Monoclinic Ba2Zn3Al from first principles

The starting structure is a calculated one from the Alexandria database (agm005819457).

Structure relaxed by PBEsol in our DFT code. Relaxed separately: the machine-learned potential PET-MAD-S 1.6.

Computing times, on virtual CPUs of a shared AMD EPYC server
Method | k-points | One run
PBEsol (our DFT code) | 9×9×6 | 98 s on 1 CPU
r2SCAN (GPAW) | 9×9×6 | not given
TM (VASP) | 9×9×6 | not given
HSE06 (our DFT code) | 9×9×6 | 3.2 min on 8 CPUs
PET-MAD-S 1.6 | n/a | under 1 s on 1 CPU
One run is the wall time to compute the 6-atom cell from scratch, at fixed geometry with those k-points, plus any analysis of its bands, orbitals and charges, which differs between methods.

The plasma energy is the unscreened one, from the bands' slopes on the Fermi surface, which was sampled on a fine grid of its own, and not on the k-mesh. It is not the plasmon's energy, which is shifted by transitions between bands. Among metals that have been measured, Drude fits to optical data mostly come within 10% of such values for simple and noble metals. They are up to about 40% lower for transition metals and their compounds, and lower still for strongly correlated ones. The mean over directions is a root mean square. The resistivity is only the part that phonons cause in a perfect, ordered crystal, by the Boltzmann equation with harmonic phonons and no thermal expansion. In tests, half of 74 compounds measured 1.1 to 2 times r2SCAN's value, or 1.2 to 2.1 times PBEsol's, in part from their defects. A quarter measured more, carbides often several times as much, and a few about a third less than was computed. With a mean free path under about 3 nm a real metal's resistivity begins to saturate. That is left out, and may be why PBEsol puts titanium's and vanadium's about 25% high. The mean over directions is the inverse of the mean conductivity, and is near a polycrystal's value.

The crystal is monoclinic (Cm). Its primitive cell in POSCAR format:
Ba2Zn3Al
1.0
5.5317 -2.3566 -0.1281
5.5317 2.3566 -0.1281
-5.338 0 5.9907
Al Zn Ba
1 3 2
Direct
0.2947 0.2947 0.5935
0.6403 0.6403 0.4558
0.5954 0.5954 0.7541
0.2508 0.2508 0.8876
0.005 0.005 0.0048
0.884 0.884 0.3427

Property | PBEsol | PET-MAD-S 1.6
Formation energy (eV/atom) | −0.181 | −0.233
Volume per atom (Å³) | 25.49 | 27.14
Resistivity from phonons at 300 K (mean over directions), in μΩ cm | 89.1 | n/a
Drude plasma energy (mean over directions), in eV | 3.29 | n/a

It has no band gap in PBEsol. It has none in HSE06 either.

At 0 K, PBEsol finds almost no stiffness against one strain.